Crystal record: CsAsH (C2/m)

The starting structure is a calculated one from the Alexandria database (agm003608463).

Structure relaxed by r2SCAN in the program VASP. Relaxed separately: the hybrid HSE06 (VASP) and PBEsol (VASP).

Computing times, on virtual CPUs of a shared AMD EPYC server
Method | k-points | One run
r2SCAN (VASP) | 5×5×5 | not given
r2SCAN (GPAW) | 5×5×5 | 2.6 min on 4 CPUs
PBEsol (VASP) | 5×5×5 | not given
SCAN (VASP) | 5×5×5 | not given
TASK (GPAW) | 5×5×5 | 2.5 min on 2 CPUs
r2SCAN50 (VASP) | 3×3×3 | not given
HSE06 (VASP) | 3×3×3 | not given
RPA@r2SCAN (VASP) | n/a | not given
One run is the wall time to compute the 6-atom cell from scratch, at fixed geometry with those k-points, plus any analysis of its bands, orbitals and charges, which differs between methods. Semilocal runs correct the energies, forces and stresses of HSE06 (VASP) for a coarse k-mesh, and a single run's time leaves them out. The RPA's time for a cell covers about twenty starts of its program, on the primitive cell and several k-meshes, which count as one run.

The HSE06 k-mesh is coarse, which can put its gap about 0.05 eV off.

The crystal is monoclinic (C2/m). Its primitive cell in extended XYZ format, in Å:
6
Lattice="6.0782 -2.8511 -0.0625 6.0782 2.8511 -0.0625 -0.0582 0 5.1353" pbc="T T T"
H 4.036 0 4.805
H 8.062 0 0.205
As 5.162 0 0.783
As 6.936 0 4.228
Cs 1.57 0 1.483
Cs 10.528 0 3.527

Cs has 3 H at 3.11 to 3.13 Å.

At 0 K, PBEsol finds no imaginary vibration at the zone centre. The RPA's numerical error is about 5 meV per atom in a crystal with a clear gap and 15 in one without, or at times three times that, so it doesn't resolve smaller differences. In RPA@r2SCAN (VASP), at the r2SCAN geometry, this crystal's formation energy from the elements is −0.390 eV/atom.

Property | Method and value
Band gap (eV) | r2SCAN gives 0.87, HSE06 gives 1.23, PBEsol gives 0.45
Formation energy (eV/atom) | r2SCAN gives −0.414, HSE06 gives −0.353, PBEsol gives −0.308
Volume per atom (Å³) | r2SCAN gives 29.66, HSE06 gives 30.45, PBEsol gives 27.44
Bulk modulus (GPa) | r2SCAN gives 11, PBEsol gives 11
Harmonic-mean electron mass (m_e) | r2SCAN gives 0.469, HSE06 gives 0.438
Harmonic-mean hole mass (m_e) | r2SCAN gives 0.57, HSE06 gives 0.57, PBEsol gives 0.45

In r2SCAN the gap is indirect; the valence edge is mainly As p; the conduction edge is mainly As p and As s. r2SCAN50 typically makes a semiconductor's gap 2.2 eV too wide. The hybrid r2SCAN50 in the program VASP disagrees on the band gap, giving 3.45 eV. TASK in the program GPAW disagrees on the band gap, giving 2.00 eV.